Relaxed structures: MgZn3O4

In MgZn3O4, one Mg atom in 4 was replaced by Ag or Au. All runs used one cell of 32 atoms, in which the atoms and the lattice relaxed.

Ag substituting for Mg in MgZn3O4 (P3m1), 1 in 4, spin-polarized, relaxed in PBE (VASP):
{"group": "P3m1", "cell": {"a": 6.599, "c": 10.678}, "sites": [["Ag", "1a", 0, 0, 0.5097], ["Mg", "3d", 0.5011, 0.0023, 0.4978], ["O", "1a", 0, 0, 0.1866], ["O", "1a", 0, 0, 0.7193], ["O", "1c", "2/3", "1/3", 0.4423], ["O", "1c", "2/3", "1/3", 0.9371], ["O", "3d", 0.001, 0.5005, 0.6862], ["O", "3d", 0.1687, 0.3375, 0.9428], ["O", "3d", 0.1795, 0.3589, 0.4319], ["O", "3d", 0.5016, 0.0032, 0.1891], ["Zn", "1a", 0, 0, 0.9954], ["Zn", "1c", "2/3", "1/3", 0.253], ["Zn", "1c", "2/3", "1/3", 0.7486], ["Zn", "3d", 0.1664, 0.3327, 0.2469], ["Zn", "3d", 0.1704, 0.3407, 0.7541], ["Zn", "3d", 0.5013, 0.0026, 0.0014]]}

Au substituting for Mg in MgZn3O4 (P3m1), 1 in 4, spin-polarized, relaxed in PBE (VASP):
{"group": "P3m1", "cell": {"a": 6.585, "c": 10.738}, "sites": [["Au", "1a", 0, 0, 0.5251], ["Mg", "3d", 0.5013, 0.0026, 0.4966], ["O", "1a", 0, 0, 0.1838], ["O", "1a", 0, 0, 0.7275], ["O", "1c", "2/3", "1/3", 0.441], ["O", "1c", "2/3", "1/3", 0.9354], ["O", "3d", 0.0012, 0.5006, 0.6847], ["O", "3d", 0.1693, 0.3385, 0.9421], ["O", "3d", 0.1781, 0.3563, 0.4298], ["O", "3d", 0.5017, 0.0034, 0.1881], ["Zn", "1a", 0, 0, 0.9945], ["Zn", "1c", "2/3", "1/3", 0.2531], ["Zn", "1c", "2/3", "1/3", 0.7481], ["Zn", "3d", 0.1656, 0.3312, 0.2458], ["Zn", "3d", 0.1733, 0.3466, 0.7555], ["Zn", "3d", 0.5017, 0.0034, 0.0021]]}
